Crystal record: SbGaAs2 (Cm)

SbGaAs2 was built from InGaAs2 (Cm; itself made from InAs by substitution) by replacing In by Sb.

PBEsol: plane-wave DFT (VASP), gave the structure

Computing times, on virtual CPUs of a shared server
Method | k-points | One run
PBEsol (VASP) | 7×7×3 | 5 min on 2 CPUs
SCAN (VASP) | 7×7×3 | 4.3 min on 6 CPUs
One run is the wall time to compute the 12-atom cell from scratch, at fixed geometry with those k-points, plus any analysis of its bands, orbitals and charges, which differs between methods.

An atom moved by 1.0 Å as the cell relaxed, so its bonds may not be those that it was built with. The cell's proportions changed by 25% as it relaxed. A machine-learned potential finds that this structure, once disturbed, distorts and gains at least 30 meV per atom. The density of states is a broadened average over interpolated bands, and can be 20% or more from the value at the Fermi level itself.

data_SbGaAs2
_symmetry_space_group_name_H-M 'Cm'
_symmetry_Int_Tables_number 8
_cell_length_a 14.628
_cell_length_b 3.967
_cell_length_c 11.428
_cell_angle_alpha 90
_cell_angle_beta 111.01
_cell_angle_gamma 90
loop_
_atom_site_label
_atom_site_fract_x
_atom_site_fract_y
_atom_site_fract_z
Ga1 0.0695 0 0.2341
Ga2 0.3703 0 0.284
Ga3 0.7794 0 0.5382
As1 0.8563 0 0.7702
As2 0.1988 0 0.1296
As3 0.4686 0 0.1496
As4 0.8835 0 0.4124
As5 0.1744 0 0.4635
As6 0.637 0 0.776
Sb1 0.7664 0 0.0242
Sb2 0.0601 0 0.6003
Sb3 0.4868 0 0.8669

In PBEsol it is unstable against its elements.

Property | PBEsol
Formation energy (eV/atom) | 0.031
Volume per atom (Å³) | 25.80
Density of states within 0.4 eV of E_F (states/eV per atom) | 0.28

It has no band gap in PBEsol, and the states at the Fermi level are mainly As p and Sb p. The machine-learned potential MACE-MPA-0 has no result, as it relaxes the crystal to another structure.